MgNb2O6 (P21212)

This crystal was modelled from MgNb2O6 (Pbcn) by rearranging the Mg and Nb atoms into a pattern of space group P21212.

Structure relaxed by PBEsol in the program VASP. Also run on that structure: the hybrid HSE06@PBE (GPAW). Relaxed separately: the machine-learned potential SevenNet-0+D3(BJ).

Computing times, on virtual CPUs of a shared server
Method | k-points | One run
PBEsol (VASP) | 2×4×5 | not given
HSE06@PBE (GPAW) | 1×2×3 | 5.3 min on 16 CPUs
SevenNet-0+D3(BJ) | n/a | under 1 s on 1 CPU
One run is the wall time to compute the 36-atom cell from scratch, at fixed geometry with those k-points, plus any analysis of its bands, orbitals and charges, which differs between methods.

Orthorhombic, P21212 (No. 18), with a = 5.058 Å, b = 14.084 Å, c = 5.687 Å
O 4c (0.671, 0.0885, 0.128), 4c (0.327, 0.5773, 0.120), 4c (0.178, 0.4293, 0.352), 4c (0.157, 0.0877, 0.371), 4c (0.329, 0.2429, 0.129), 4c (0.344, 0.2604, 0.645)
Mg 4c (0.000, 0.3348, 0.576)
Nb 4c (0.018, 0.8252, 0.103), 2a (0, 0, 0.575), 2b (0, 1/2, 0.082)

Mg has 6 O at 2.00 to 2.18 Å; Nb has 6 O at 1.84 to 2.23 Å.

Band gap (eV): PBEsol gives 2.87, HSE06@PBE gives 4.88
Formation energy (eV/atom): PBEsol gives −2.816, SevenNet-0+D3(BJ) gives −2.663
Volume per atom (Å³): PBEsol gives 11.25, SevenNet-0+D3(BJ) gives 11.55
Bulk modulus (GPa): SevenNet-0+D3(BJ) gives 138
Harmonic-mean hole mass (m_e): PBEsol gives 2.60

In PBEsol the gap is indirect; the valence edge is mainly O p; the conduction edge is mainly Nb d.

At 0 K, SevenNet-0+D3(BJ) finds no imaginary vibration in a supercell of 72 atoms. In PBEsol another ordering, of space group Pbcn, lies 38 meV/atom lower.